Cubic ScPtNiSn from first principles

The starting structure is a calculated one from the Open Quantum Materials Database.

Method
The geometry is from r2SCAN (our DFT code, 500 eV cutoff) under symmetry constraints. Values from the hybrid HSE06 (our DFT code) follow a separate relaxation.

Computing times, on virtual CPUs of a shared AMD EPYC server
Method | k-points | One run
r2SCAN (our DFT code) | 10×10×10 | 30 s on 1 CPU
MS2 (GPAW) | 10×10×10 | not given
HSE06 (our DFT code) | 8×8×8 | 28 s on 4 CPUs
RPA@r2SCAN (VASP) | n/a | not given
PBEsol+DMFT (w2dynamics) | 16×16×16 | not given
One run is the wall time to compute the 4-atom cell from scratch, at fixed geometry with those k-points, plus any analysis of its bands, orbitals and charges, which differs between methods. The RPA's time for a cell covers about twenty starts of its program, on the primitive cell and several k-meshes, which count as one run. DMFT's k-points and times are for primitive cells, which can have fewer atoms, and one run covers its bands and all the iterations of its loop.

The properties listed below are for a state with no moment on Ni. The plasma energy is the unscreened one, from the bands' slopes on the Fermi surface, which was sampled on a fine grid of its own, and not on the k-mesh. It is not the plasmon's energy, which is shifted by transitions between bands. Among metals that have been measured, Drude fits to optical data mostly come within 10% of such values for simple and noble metals. They are up to about 40% lower for transition metals and their compounds, and lower still for strongly correlated ones. Spin-orbit coupling can matter with Pt: in tests on metals with 5d elements, it lowered the plasma energy by 5% typically and 17% at most. The product ρλ of resistivity and mean free path follows from the Fermi surface alone, which was sampled on a fine grid of its own, and not on the k-mesh. It assumes one mean free path λ for all electrons, and gives neither ρ nor λ by itself. The smaller it is, the less resistivity a thin film's or wire's surfaces add. As a guide to real films it is rough: among metals that have been measured, fits to resistivity against thickness match it for some, and are larger for most, at times tenfold. Spin-orbit coupling can matter with Pt: in tests on W and Pt, it raised ρλ by 10 to 25%. HSE06 tends to make a metal's bands too wide and its moments too large, so a GGA is often nearer to measurement.

Structure
The crystal is cubic, F-43m (No. 216), with a = 6.409 Å. Its sites are Sc 4a (0, 0, 0); Ni 4c (1/4, 1/4, 1/4); Sn 4b (0, 0, 1/2); Pt 4d (1/4, 1/4, 3/4).

Properties
Property | r2SCAN | HSE06
Formation energy (eV/atom) | −0.745 | −0.864
Volume per atom (Å³) | 16.46 | 16.43
Drude plasma energy (mean over directions), in eV | 4.53 | n/a
Resistivity times mean free path, ρλ (mean over directions), in 10⁻¹⁶ Ω m² | 12.2 | n/a

It has no band gap in r2SCAN. It has none in HSE06 either. Dynamical mean-field theory (PBEsol+DMFT in w2dynamics; U = 8.5 eV and J = 0.93 eV on Ni d) describes the paramagnet at 600 K. Such results depend on U and J. The paramagnet is a Fermi liquid. It has a mass enhancement of 1.2 and no large unscreened d moment.

Stability
At 0 K, PBEsol in our DFT code finds an imaginary vibration in a supercell of 256 atoms, which may only come from too few k-points, though HSE06 finds no imaginary vibration at the zone centre. The RPA's numerical error is about 5 meV per atom in a crystal with a clear gap and 15 in one without, or at times three times that, so it doesn't resolve smaller differences. Its formation energies count from magnetic elements whose own energies can be 0.1 to 0.2 eV per atom off. In RPA@r2SCAN (VASP), at the r2SCAN geometry, this crystal's formation energy from the elements is −0.775 eV/atom.